Computed properties of Mn4Co4CS (P4/mmm)

Mn4Co4CS was derived from Mn4Co4CO (P4/mmm; itself made from Fe4N by substitution) by replacing O by S.

Method
PBEsol: plane-wave DFT, gave the structure
HSE06: hybrid DFT, at the PBEsol geometry
r2SCAN: meta-GGA DFT, at the PBEsol geometry

Computing times, on virtual CPUs of a shared Intel Xeon (Granite Rapids) server
Method | k-points | One run
PBEsol | 8×8×4 | 2.7 min on 2 CPUs
r2SCAN | 8×8×4 | 2.7 min on 2 CPUs
HSE06 | 5×5×2 | 3.1 min on 4 CPUs
One run is the wall time to compute the 10-atom cell from scratch, at fixed geometry with those k-points, plus any analysis of its bands, orbitals and charges, which differs between methods.

A machine-learned potential finds that this structure, once disturbed, distorts and gains at least 273 meV per atom. The density of states is a broadened average over interpolated bands, and can be 20% or more from the value at the Fermi level itself. The formation energy's elemental references include diamond-cubic C, antiferromagnetic fcc Mn and the S8 molecule. The spins were started parallel, and another order may lie lower.

Structure
The crystal is tetragonal, P4/mmm (No. 123), with a = 3.882 Å, c = 7.809 Å. Its sites are C 1d (1/2, 1/2, 1/2); S 1c (1/2, 1/2, 0); Mn 2h (1/2, 1/2, 0.269), 2f (0, 1/2, 0); Co 2g (0, 0, 0.259), 2e (0, 1/2, 1/2).

Properties
Formation energy (eV/atom): PBEsol gives 0.376
Spin moment per atom (μB): PBEsol gives 1.42, HSE06 gives 1.99, r2SCAN gives 1.89
Volume per atom (Å³): PBEsol gives 11.77
Density of states at E_F (states/eV per atom): PBEsol gives 1.15, r2SCAN gives 0.68

It has no band gap in PBEsol, and the states at the Fermi level are mainly Co d and Mn d.

Stability
In PBEsol it is unstable against its elements.